Crystal record: SnGe2SiO8 (P-4)

SnGe2SiO8 was derived from SnGe2SiSe8 (P-4; itself made from GeSe2 by substitution) by replacing Se by O.

Our DFT code relaxed the cell in PBEsol, with our DFT code's soft PAW datasets, plane waves to 420 eV, Gaussian smearing of 0.02 eV. A copy was also relaxed with the hybrid HSE06 (our DFT code) and the machine-learned potential MACE-MPA-0.

Computing times, on virtual CPUs of a shared AMD EPYC server
Method | k-points | One run
PBEsol (our DFT code) | 5×5×3 | 29 s on 1 CPU
r2SCAN (our DFT code) | 5×5×3 | 16 s on 1 CPU
TASK (VASP) | 5×5×3 | not given
HISS (our DFT code) | 3×3×2 | 61 s on 1 CPU
HSE06 (our DFT code) | 3×3×2 | 43 s on 1 CPU
MACE-MPA-0 | n/a | under 1 s on 1 CPU
One run is the wall time to compute the 12-atom cell from scratch, at fixed geometry with those k-points, plus any analysis of its bands, orbitals and charges, which differs between methods. Semilocal runs correct the energies, forces and stresses of HISS (our DFT code) and HSE06 (our DFT code) for a coarse k-mesh, and a single run's time leaves them out.

The HSE06 k-mesh is coarse, which can put its gap about 0.05 eV off.

data_SnGe2SiO8
_symmetry_space_group_name_H-M 'P-4'
_symmetry_Int_Tables_number 81
_cell_length_a 5.07
_cell_length_b 5.07
_cell_length_c 7.893
_cell_angle_alpha 90
_cell_angle_beta 90
_cell_angle_gamma 90
loop_
_atom_site_label
_atom_site_fract_x
_atom_site_fract_y
_atom_site_fract_z
Si1 0 0 0.5
Ge1 0 0.5 0.2724
O1 0.2366 0.6583 0.1469
O2 0.134 0.2404 0.3915
Sn1 0.5 0.5 0

Si has 4 O at 1.64 Å; Sn has 4 O at 1.94 Å; Ge has 4 O at 1.75 Å.

At 0 K, PBEsol finds no imaginary vibration at the zone centre.

Property | PBEsol | HSE06 | MACE-MPA-0
Band gap (eV) | 3.32 | 5.28 | n/a
Formation energy (eV/atom) | −1.855 | −1.887 | −2.000
Volume per atom (Å³) | 16.91 | 17.41 | 17.95
Mean static permittivity | 5.7 | n/a | n/a
Bulk modulus (GPa) | 23 | n/a | 28
Harmonic-mean electron mass (m_e) | 0.598 | 0.583 | n/a

In PBEsol the gap is nearly direct; the valence edge is mainly O p; the conduction edge is mainly Sn s, O p and Ge s. TASK in the program VASP disagrees on the harmonic-mean electron mass, giving 0.764 m_e.